Crystal record: Pd4C (Pm-3m)

This crystal was derived from Co4C (Pm-3m; itself made from Mn4N by substitution) by replacing Co by Ir, then replacing Ir by Pd.

PBE: plane-wave DFT, gave the structure
PET-OMat-S: machine-learned potential, relaxed for itself
r2SCAN: meta-GGA DFT, relaxed for itself

Computing times, on virtual CPUs of a shared Intel Xeon (Granite Rapids) server
Method | k-points | One run
PBE | 9×9×9 | 22 s on 1 CPU
r2SCAN | 9×9×9 | 13 s on 1 CPU
PET-OMat-S | n/a | under 1 s on 1 CPU
One run is the wall time to compute the 5-atom cell from scratch, at fixed geometry with those k-points, plus any analysis of its bands, orbitals and charges, which differs between methods.

A machine-learned potential finds that this structure, once disturbed, distorts and gains at least 19 meV per atom. The density of states is a broadened average over interpolated bands, and can be 20% or more from the value at the Fermi level itself. The formation energy's elemental references include diamond-cubic C.

data_Pd4C
_symmetry_space_group_name_H-M 'Pm-3m'
_symmetry_Int_Tables_number 221
_cell_length_a 4.124
_cell_length_b 4.124
_cell_length_c 4.124
_cell_angle_alpha 90
_cell_angle_beta 90
_cell_angle_gamma 90
loop_
_atom_site_label
_atom_site_fract_x
_atom_site_fract_y
_atom_site_fract_z
C1 0.5 0.5 0.5
Pd1 0 0 0
Pd2 0 0.5 0.5

At 0 K, PBE finds it unstable, with imaginary vibration at the zone centre (down to 162i cm⁻¹). In PBE it is unstable against its elements.

Property | PBE | PET-OMat-S | r2SCAN
Formation energy (eV/atom) | 0.227 | 0.223 | 0.226
Volume per atom (Å³) | 14.03 | 14.02 | 13.78
Bulk modulus (GPa) | n/a | 174 | n/a
Density of states at E_F (states/eV per atom) | 0.82 | n/a | 0.68
Highest phonon at Γ (cm⁻¹) | 250 | 265 | n/a

It has no band gap in PBE, and the states at the Fermi level are mainly Pd d.